Relaxed structures: Sc5Ru4Rh

Films of Sc5Ru4Rh were cut with (110) or (101) faces. Each has the bulk's composition, and bare surfaces. Indices refer to the conventional cell of the ordered crystal (P4/mmm). On the cubic axes of the simpler crystal in which Ru and Rh aren't told apart, (110) is of the type {110} and (101) is of the type {510}. The in-plane lattice was held at the bulk's, and all atoms relaxed.

The (101) surface of Sc5Ru4Rh (P4/mmm), 9.3 Å film, relaxed in r2SCAN:
30
Lattice="16.3234 0 0 0 3.1932 0 0 0 21.6955" pbc="T T F"
Sc 9.299 0 6.575
Ru 1.802 1.597 6.664
Sc 12.585 0 7.113
Ru 4.232 1.597 7.132
Sc 15.879 0 7.715
Rh 7.59 1.597 7.694
Ru 10.663 1.597 8.181
Sc 2.553 0 8.578
Ru 13.873 1.597 8.801
Sc 5.638 0 8.885
Sc 8.794 0 9.611
Ru 0.619 1.597 9.625
Sc 11.959 0 10.111
Ru 3.815 1.597 10.314
Sc 15.075 0 10.848
Rh 6.913 1.597 10.848
Ru 10.01 1.597 11.382
Sc 1.867 0 11.585
Sc 5.032 0 12.085
Ru 13.207 1.597 12.071
Sc 8.188 0 12.81
Ru 16.276 1.597 12.895
Sc 11.273 0 13.117
Ru 3.162 1.597 13.514
Sc 14.27 0 13.981
Rh 6.236 1.597 14.001
Sc 1.241 0 14.582
Ru 9.594 1.597 14.563
Ru 12.024 1.597 15.032
Sc 4.527 0 15.121

The (101) surface of Sc5Ru4Rh (P4/mmm), 9.3 Å film, relaxed in PBEsol:
30
Lattice="16.1905 0 0 0 3.1665 0 0 0 21.6955" pbc="T T F"
Sc 9.225 0 6.591
Ru 1.776 1.583 6.724
Sc 12.49 0 7.137
Ru 4.223 1.583 7.183
Sc 15.765 0 7.722
Rh 7.517 1.583 7.712
Ru 10.578 1.583 8.198
Sc 2.541 0 8.611
Ru 13.76 1.583 8.821
Sc 5.595 0 8.91
Sc 8.718 0 9.604
Ru 0.609 1.583 9.633
Sc 11.864 0 10.111
Ru 3.785 1.583 10.333
Sc 14.952 0 10.848
Rh 6.857 1.583 10.848
Ru 9.928 1.583 11.362
Sc 1.85 0 11.585
Sc 4.995 0 12.091
Ru 13.104 1.583 12.063
Sc 8.118 0 12.785
Ru 16.144 1.583 12.875
Sc 11.172 0 13.085
Ru 3.135 1.583 13.498
Sc 14.139 0 13.973
Rh 6.196 1.583 13.983
Ru 9.491 1.583 14.512
Sc 1.223 0 14.559
Ru 11.937 1.583 14.972
Sc 4.488 0 15.105
